Li3CrFe2O6 (C2/m)

The starting structure is Materials Project mp-756692.

VASP relaxed the atoms and the lattice in PBE+U, with PBE PAW potentials (Li_sv, O, Cr_pv, Fe_pv), a 520 eV cutoff, Gaussian smearing of 0.05 eV, U = 3.7 eV on Cr d, U = 5.3 eV on Fe d and 8×4×2 k-points along the computed cell's own vectors. r2SCAN was run once at that geometry, with no U, from the same starting spins. Its potential for Cr has the 3p shell in the core. The spins are collinear and spin–orbit coupling is left out, so no moment has an orbital part. An atom's moment is the part within a sphere round it, so the atoms' moments needn't add up to the cell's. In a test, such moments on V to Ni lay typically 0.2 to 0.4 μB from measured ordered moments. In a test, a search of spin orders like the one below ended with antiparallel spins for three in four known antiferromagnets, and with parallel ones for seven in eight ferromagnets.

Computing times, on virtual CPUs of a shared Intel Xeon server
Method | k-points | Work | Runs | Total CPU time
PBE+U (VASP) | 8×4×2 | 1 cell of 24 atoms, relaxed | 8 | 4.2 h
r2SCAN (VASP) | 8×4×2 | 1 cell of 24 atoms, fixed geometry | 1 | 69 min
A total includes any relaxation, mostly from another method's geometry, and further runs for band edges, spin states, other properties or references, whose cells and meshes can differ.

The PBE+U formation energy is against the pure elements, each relaxed by the same method but with no U on Cr or Fe. It includes the fitted corrections of Wang et al. (2021) that the Materials Project uses: −0.687 eV for each O, −1.999 eV for each Cr and −2.256 eV for each Fe. In a test on known compounds, such values lay typically 0.05 eV per atom from measured enthalpies, and over 0.18 in one case of ten. It doesn't show whether the crystal is stable against other compounds.

The crystal is monoclinic (C2/m). Its 24-atom cell in extended XYZ format, in Å:
24
Lattice="0 2.9728 0 -1.3964 0 5.7919 11.5794 0 5.7967" pbc="T T T"
Li 0 0 0
Li 3.406 0 3.867
Li 1.685 1.486 1.927
Li 5.091 1.486 5.794
Li 8.498 1.486 9.661
Li 6.777 0 7.721
O 3.83 1.486 2.358
O 0.722 0 6.205
O 1.262 0 3.436
O -0.972 1.486 4.256
O 4.668 0 7.331
O 2.973 1.486 5.381
O 8.921 0 8.153
O 7.21 1.486 6.208
O 6.353 1.486 9.23
O 5.515 0 4.258
O 11.155 1.486 7.333
O 9.461 0 5.383
Cr -0.698 0 2.896
Cr 5.79 1.486 2.898
Fe 2.7 0 6.767
Fe 0.995 1.486 4.819
Fe 9.187 1.486 6.77
Fe 7.483 0 4.821

Spin moments in μB, in the same order of atoms:
PBE+U: 0.00 0.00 0.00 0.00 0.00 0.00 0.19 −0.10 −0.19 −0.10 0.10 0.10 −0.19 0.10 0.19 0.10 −0.10 −0.10 2.93 −2.93 4.27 −4.27 −4.27 4.27
r2SCAN: 0.00 0.00 0.00 0.00 0.00 0.00 0.23 −0.12 −0.23 −0.11 0.11 0.12 −0.23 0.12 0.23 0.11 −0.11 −0.12 2.84 −2.84 4.09 −4.09 −4.09 4.09

Property | Method and value
Net spin moment of the 24-atom cell | PBE+U gives 0.00 μB, r2SCAN gives 0.00 μB
Formation energy | PBE+U gives −2.112 eV/atom
Volume | PBE+U gives 9.31 Å³ per atom

In PBE+U the state given has antiparallel spins that cancel, and a gap at the computed k-points. Its spins started with sizes of 4 μB on Cr and 5 μB on Fe. The cell was doubled to hold this order. The crystal was first relaxed from a start with parallel spins, and two other patterns of signs were then tried at that geometry. The lower lay 24 meV per atom of Cr or Fe below the first state, so it was relaxed in its turn and is the one given. The first had parallel spins, with a net moment of 26.00 μB for this cell. An order that wasn't tried may lie lower. The relaxation kept the symmetry of the atoms and their starting spins. Any distortions of under 0.02 Å were then averaged out.